Relaxed structures: Ti3AlC

In Ti3AlC, one Ti atom in 24 was replaced by Zn, Ga or Ge. All runs used one cell of 40 atoms, in which the atoms and the lattice relaxed.

Zn substituting for Ti in Ti3AlC (Pm-3m), 1 in 24, relaxed in r2SCAN:
{"group": "P4/mmm", "cell": {"a": 8.343, "c": 8.291}, "sites": [["Al", "4j", 0.2536, 0.2536, 0], ["Al", "4k", 0.2487, 0.2487, 0.5], ["C", "2g", 0, 0, 0.2435], ["C", "2h", 0.5, 0.5, 0.2495], ["C", "4i", 0, 0.5, 0.2496], ["Ti", "1b", 0, 0, 0.5], ["Ti", "1c", 0.5, 0.5, 0], ["Ti", "1d", 0.5, 0.5, 0.5], ["Ti", "2e", 0, 0.5, 0.5], ["Ti", "2f", 0, 0.5, 0], ["Ti", "8s", 0, 0.2495, 0.243], ["Ti", "8t", 0.25, 0.5, 0.2517], ["Zn", "1a", 0, 0, 0]]}

Zn substituting for Ti in Ti3AlC (Pm-3m), 1 in 24, relaxed in PBEsol:
{"group": "P4/mmm", "cell": {"a": 8.292, "c": 8.236}, "sites": [["Al", "4j", 0.2536, 0.2536, 0], ["Al", "4k", 0.2488, 0.2488, 0.5], ["C", "2g", 0, 0, 0.2437], ["C", "2h", 0.5, 0.5, 0.2495], ["C", "4i", 0, 0.5, 0.2495], ["Ti", "1b", 0, 0, 0.5], ["Ti", "1c", 0.5, 0.5, 0], ["Ti", "1d", 0.5, 0.5, 0.5], ["Ti", "2e", 0, 0.5, 0.5], ["Ti", "2f", 0, 0.5, 0], ["Ti", "8s", 0, 0.2497, 0.2433], ["Ti", "8t", 0.25, 0.5, 0.2516], ["Zn", "1a", 0, 0, 0]]}

Zn substituting for Ti in Ti3AlC (Pm-3m), 1 in 24, relaxed in r2SCAN+SOC:
{"group": "P4/mmm", "cell": {"a": 8.342, "c": 8.292}, "sites": [["Al", "4j", 0.2536, 0.2536, 0], ["Al", "4k", 0.2487, 0.2487, 0.5], ["C", "2g", 0, 0, 0.2434], ["C", "2h", 0.5, 0.5, 0.2495], ["C", "4i", 0, 0.5, 0.2496], ["Ti", "1b", 0, 0, 0.5], ["Ti", "1c", 0.5, 0.5, 0], ["Ti", "1d", 0.5, 0.5, 0.5], ["Ti", "2e", 0, 0.5, 0.5], ["Ti", "2f", 0, 0.5, 0], ["Ti", "8s", 0, 0.2495, 0.2431], ["Ti", "8t", 0.25, 0.5, 0.2518], ["Zn", "1a", 0, 0, 0]]}

Zn substituting for Ti in Ti3AlC (Pm-3m), 1 in 24, relaxed in HSE06:
{"group": "P4/mmm", "cell": {"a": 8.301, "c": 8.259}, "sites": [["Al", "4j", 0.2541, 0.2541, 0], ["Al", "4k", 0.2489, 0.2489, 0.5], ["C", "2g", 0, 0, 0.2449], ["C", "2h", 0.5, 0.5, 0.2492], ["C", "4i", 0, 0.5, 0.2495], ["Ti", "1b", 0, 0, 0.5], ["Ti", "1c", 0.5, 0.5, 0], ["Ti", "1d", 0.5, 0.5, 0.5], ["Ti", "2e", 0, 0.5, 0.5], ["Ti", "2f", 0, 0.5, 0], ["Ti", "8s", 0, 0.2494, 0.2431], ["Ti", "8t", 0.2502, 0.5, 0.2528], ["Zn", "1a", 0, 0, 0]]}

Ga substituting for Ti in Ti3AlC (Pm-3m), 1 in 24, relaxed in r2SCAN:
{"group": "P4/mmm", "cell": {"a": 8.352, "c": 8.274}, "sites": [["Al", "4j", 0.2545, 0.2545, 0], ["Al", "4k", 0.2485, 0.2485, 0.5], ["C", "2g", 0, 0, 0.2433], ["C", "2h", 0.5, 0.5, 0.2498], ["C", "4i", 0, 0.5, 0.2497], ["Ga", "1a", 0, 0, 0], ["Ti", "1b", 0, 0, 0.5], ["Ti", "1c", 0.5, 0.5, 0], ["Ti", "1d", 0.5, 0.5, 0.5], ["Ti", "2e", 0, 0.5, 0.5], ["Ti", "2f", 0, 0.5, 0], ["Ti", "8s", 0, 0.2501, 0.2417], ["Ti", "8t", 0.2499, 0.5, 0.2514]]}

Ga substituting for Ti in Ti3AlC (Pm-3m), 1 in 24, relaxed in PBEsol:
{"group": "P4/mmm", "cell": {"a": 8.299, "c": 8.224}, "sites": [["Al", "4j", 0.2547, 0.2547, 0], ["Al", "4k", 0.2485, 0.2485, 0.5], ["C", "2g", 0, 0, 0.244], ["C", "2h", 0.5, 0.5, 0.2498], ["C", "4i", 0, 0.5, 0.2496], ["Ga", "1a", 0, 0, 0], ["Ti", "1b", 0, 0, 0.5], ["Ti", "1c", 0.5, 0.5, 0], ["Ti", "1d", 0.5, 0.5, 0.5], ["Ti", "2e", 0, 0.5, 0.5], ["Ti", "2f", 0, 0.5, 0], ["Ti", "8s", 0, 0.2503, 0.242], ["Ti", "8t", 0.2499, 0.5, 0.2515]]}

Ga substituting for Ti in Ti3AlC (Pm-3m), 1 in 24, relaxed in r2SCAN+SOC:
{"group": "P4/mmm", "cell": {"a": 8.351, "c": 8.274}, "sites": [["Al", "4j", 0.2545, 0.2545, 0], ["Al", "4k", 0.2485, 0.2485, 0.5], ["C", "2g", 0, 0, 0.2432], ["C", "2h", 0.5, 0.5, 0.2498], ["C", "4i", 0, 0.5, 0.2497], ["Ga", "1a", 0, 0, 0], ["Ti", "1b", 0, 0, 0.5], ["Ti", "1c", 0.5, 0.5, 0], ["Ti", "1d", 0.5, 0.5, 0.5], ["Ti", "2e", 0, 0.5, 0.5], ["Ti", "2f", 0, 0.5, 0], ["Ti", "8s", 0, 0.2501, 0.2417], ["Ti", "8t", 0.2499, 0.5, 0.2514]]}

Ga substituting for Ti in Ti3AlC (Pm-3m), 1 in 24, relaxed in HSE06:
{"group": "P4/mmm", "cell": {"a": 8.308, "c": 8.24}, "sites": [["Al", "4j", 0.255, 0.255, 0], ["Al", "4k", 0.2486, 0.2486, 0.5], ["C", "2g", 0, 0, 0.2441], ["C", "2h", 0.5, 0.5, 0.2494], ["C", "4i", 0, 0.5, 0.2496], ["Ga", "1a", 0, 0, 0], ["Ti", "1b", 0, 0, 0.5], ["Ti", "1c", 0.5, 0.5, 0], ["Ti", "1d", 0.5, 0.5, 0.5], ["Ti", "2e", 0, 0.5, 0.5], ["Ti", "2f", 0, 0.5, 0], ["Ti", "8s", 0, 0.25, 0.2413], ["Ti", "8t", 0.25, 0.5, 0.2523]]}

Ge substituting for Ti in Ti3AlC (Pm-3m), 1 in 24, relaxed in r2SCAN:
{"group": "P4/mmm", "cell": {"a": 8.363, "c": 8.254}, "sites": [["Al", "4j", 0.2561, 0.2561, 0], ["Al", "4k", 0.2483, 0.2483, 0.5], ["C", "2g", 0, 0, 0.247], ["C", "2h", 0.5, 0.5, 0.2497], ["C", "4i", 0, 0.5, 0.2499], ["Ge", "1a", 0, 0, 0], ["Ti", "1b", 0, 0, 0.5], ["Ti", "1c", 0.5, 0.5, 0], ["Ti", "1d", 0.5, 0.5, 0.5], ["Ti", "2e", 0, 0.5, 0.5], ["Ti", "2f", 0, 0.5, 0], ["Ti", "8s", 0, 0.2501, 0.2375], ["Ti", "8t", 0.2496, 0.5, 0.251]]}

Ge substituting for Ti in Ti3AlC (Pm-3m), 1 in 24, relaxed in PBEsol:
{"group": "P4/mmm", "cell": {"a": 8.306, "c": 8.208}, "sites": [["Al", "4j", 0.2564, 0.2564, 0], ["Al", "4k", 0.2481, 0.2481, 0.5], ["C", "2g", 0, 0, 0.2472], ["C", "2h", 0.5, 0.5, 0.2497], ["C", "4i", 0, 0.5, 0.2498], ["Ge", "1a", 0, 0, 0], ["Ti", "1b", 0, 0, 0.5], ["Ti", "1c", 0.5, 0.5, 0], ["Ti", "1d", 0.5, 0.5, 0.5], ["Ti", "2e", 0, 0.5, 0.5], ["Ti", "2f", 0, 0.5, 0], ["Ti", "8s", 0, 0.2503, 0.238], ["Ti", "8t", 0.2496, 0.5, 0.2513]]}

Ge substituting for Ti in Ti3AlC (Pm-3m), 1 in 24, relaxed in r2SCAN+SOC:
{"group": "P4/mmm", "cell": {"a": 8.363, "c": 8.251}, "sites": [["Al", "4j", 0.2562, 0.2562, 0], ["Al", "4k", 0.2482, 0.2482, 0.5], ["C", "2g", 0, 0, 0.2468], ["C", "2h", 0.5, 0.5, 0.2497], ["C", "4i", 0, 0.5, 0.2499], ["Ge", "1a", 0, 0, 0], ["Ti", "1b", 0, 0, 0.5], ["Ti", "1c", 0.5, 0.5, 0], ["Ti", "1d", 0.5, 0.5, 0.5], ["Ti", "2e", 0, 0.5, 0.5], ["Ti", "2f", 0, 0.5, 0], ["Ti", "8s", 0, 0.2501, 0.2371], ["Ti", "8t", 0.2496, 0.5, 0.2509]]}

Ge substituting for Ti in Ti3AlC (Pm-3m), 1 in 24, relaxed in HSE06:
{"group": "P4/mmm", "cell": {"a": 8.318, "c": 8.215}, "sites": [["Al", "4j", 0.2567, 0.2567, 0], ["Al", "4k", 0.2483, 0.2483, 0.5], ["C", "2g", 0, 0, 0.2469], ["C", "2h", 0.5, 0.5, 0.2493], ["C", "4i", 0, 0.5, 0.2498], ["Ge", "1a", 0, 0, 0], ["Ti", "1b", 0, 0, 0.5], ["Ti", "1c", 0.5, 0.5, 0], ["Ti", "1d", 0.5, 0.5, 0.5], ["Ti", "2e", 0, 0.5, 0.5], ["Ti", "2f", 0, 0.5, 0], ["Ti", "8s", 0, 0.2499, 0.2369], ["Ti", "8t", 0.2496, 0.5, 0.2519]]}
